Relaxed structures: La2NiTiO6

In La2NiTiO6 at 6 GPa, every Ni atom was replaced by Cu or Pt. Each began in the structure of La2NiTiO6, and the atoms and the lattice relaxed at 6 GPa within its symmetry.

La2CuTiO6 (P4/mmm), at 6 GPa, relaxed in PBEsol (Quantum ESPRESSO):
{"group": "P4/mmm", "cell": {"a": 3.811, "c": 7.892}, "sites": [["Cu", "1b", 0, 0, 0.5], ["La", "2h", 0.5, 0.5, 0.2729], ["O", "2e", 0, 0.5, 0.5], ["O", "2f", 0, 0.5, 0], ["O", "2g", 0, 0, 0.2399], ["Ti", "1a", 0, 0, 0]]}

La2PtTiO6 (P4/mmm), at 6 GPa, relaxed in PBEsol (Quantum ESPRESSO) (doubtful):
{"group": "P4/mmm", "cell": {"a": 4.02, "c": 7.571}, "sites": [["La", "2h", 0.5, 0.5, 0.2548], ["O", "2e", 0, 0.5, 0.5], ["O", "2f", 0, 0.5, 0], ["O", "2g", 0, 0, 0.2433], ["Pt", "1b", 0, 0, 0.5], ["Ti", "1a", 0, 0, 0]]}
